Tetragonal AgCdAsS4 from first principles

AgCdAsS4 was built from AgZnAsO4 (I-4) by replacing O by S, then replacing Zn by Cd.

Method
Our DFT code relaxed the cell in r2SCAN, with our DFT code's soft PAW datasets, plane waves to 500 eV, Gaussian smearing of 0.02 eV. That geometry also served for G0W0@r2SCAN (VASP). A copy was also relaxed with PBEsol (our DFT code) and the machine-learned potential MACE-MPA-0.

Computing times, on virtual CPUs of a shared AMD EPYC server
Method | k-points | One run
r2SCAN (our DFT code) | 7×7×7 | 1.8 min on 1 CPU
PBEsol (our DFT code) | 7×7×7 | 52 s on 1 CPU
mBJ (VASP) | 7×7×7 | not given
revPBE0 (VASP) | 4×4×4 | not given
HSE06 (VASP) | 4×4×4 | not given
G0W0@r2SCAN (VASP) | 4×4×4 | not given
evGW0@r2SCAN (VASP) | 3×3×3 | not given
MACE-MPA-0 | n/a | under 1 s on 1 CPU
One run is the wall time to compute the 7-atom cell from scratch, at fixed geometry with those k-points, plus any analysis of its bands, orbitals and charges, which differs between methods.

The G0W0@r2SCAN gap is rough, as its basis and k-mesh aren't fully converged. The formation energy's elemental references include the S8 molecule.

Properties
Property | r2SCAN | G0W0@r2SCAN | PBEsol | MACE-MPA-0
Band gap (eV) | 1.72 | 2.62 | 1.26 | n/a
Formation energy (eV/atom) | −0.315 | n/a | −0.215 | −0.182
Volume per atom (Å³) | 23.14 | n/a | 21.94 | 24.35
Mean static permittivity | 9.7 | n/a | n/a | n/a
Bulk modulus (GPa) | n/a | n/a | 35 | 24
Harmonic-mean electron mass (m_e) | 0.258 | n/a | 0.192 | n/a

In r2SCAN the valence edge is mainly S p and Ag d. The self-consistent evGW0@r2SCAN in the program VASP gives a band gap of 2.76 eV. mBJ in the program VASP disagrees on the harmonic-mean electron mass, giving 0.386 m_e.

Stability
At 0 K, r2SCAN finds no imaginary vibration at the zone centre.

Structure
Tetragonal, I-4 (No. 82), with a = 5.562 Å, c = 10.470 Å
S 8g (0.252, 0.309, 0.1267)
Cd 2d (1/2, 0, 1/4)
As 2b (0, 0, 1/2)
Ag 2a (0, 0, 0)

Cd has 4 S at 2.55 Å; Ag has 4 S at 2.58 Å; As has 4 S at 2.19 Å.